Relaxed structures: BaZnO2

Superlattices of BaZnO2 and BaHgO2 were built with (10-10) interfaces. Each has n planes of Zn and then n of Hg, and n was varied. Indices refer to the conventional cell of the ordered crystal (R-3m). Each stands free: its atoms and lattice relaxed, so the two kinds of layer share one in-plane lattice. The two pure crystals are given unstrained, in the same structure.

BaZnO2 (R-3m), relaxed in r2SCAN (VASP):
{"group": "R-3m", "cell": {"a": 4.102, "c": 18.325}, "sites": [["Ba", "3a", 0, 0, 0], ["O", "6c", 0, 0, 0.4043], ["Zn", "3b", 0, 0, 0.5]]}

BaZnO2 (R-3m), relaxed in rSCAN (GPAW):
{"group": "R-3m", "cell": {"a": 4.12, "c": 18.27}, "sites": [["Ba", "3a", 0, 0, 0], ["O", "6c", 0, 0, 0.4047], ["Zn", "3b", 0, 0, 0.5]]}

BaZnO2 (R-3m), relaxed in PBEsol+D3(BJ) (SIESTA):
{"group": "R-3m", "cell": {"a": 3.995, "c": 18.03}, "sites": [["Ba", "3a", 0, 0, 0], ["O", "6c", 0, 0, 0.4033], ["Zn", "3b", 0, 0, 0.5]]}

Ba2ZnHgO4 (P2/m), 1 + 1 superlattice, relaxed in PBEsol (VASP) (doubtful: two programs disagree under PBEsol):
{"group": "P2/m", "cell": {"a": 6.666, "b": 4.088, "c": 7.085, "beta": 110.61}, "sites": [["Ba", "1a", 0, 0, 0], ["Ba", "1f", 0, 0.5, 0.5], ["Hg", "1g", 0.5, 0, 0.5], ["O", "2m", 0.1852, 0, 0.3933], ["O", "2n", 0.2179, 0.5, 0.9069], ["Zn", "1e", 0.5, 0.5, 0]]}

Ba2ZnHgO4 (P2/m), 1 + 1 superlattice, relaxed in rSCAN (GPAW):
{"group": "P2/m", "cell": {"a": 6.721, "b": 4.136, "c": 7.162, "beta": 110.6}, "sites": [["Ba", "1a", 0, 0, 0], ["Ba", "1f", 0, 0.5, 0.5], ["Hg", "1g", 0.5, 0, 0.5], ["O", "2m", 0.1885, 0, 0.3942], ["O", "2n", 0.2215, 0.5, 0.908], ["Zn", "1e", 0.5, 0.5, 0]]}

Ba2ZnHgO4 (P21/m), 2 + 2 superlattice, relaxed in PBEsol (VASP) (doubtful: two programs disagree under PBEsol):
{"group": "P2_1/m", "cell": {"a": 7.799, "b": 4.085, "c": 11.322, "beta": 93.45}, "sites": [["Ba", "2e", 0.1353, 0.25, 0.3821], ["Ba", "2e", 0.3859, 0.75, 0.1319], ["Hg", "2e", 0.1178, 0.25, 0.8759], ["O", "2e", 0.089, 0.75, 0.2335], ["O", "2e", 0.1787, 0.75, 0.5342], ["O", "2e", 0.3258, 0.25, 0.9842], ["O", "2e", 0.4425, 0.25, 0.2832], ["Zn", "2e", 0.3671, 0.75, 0.6266]]}
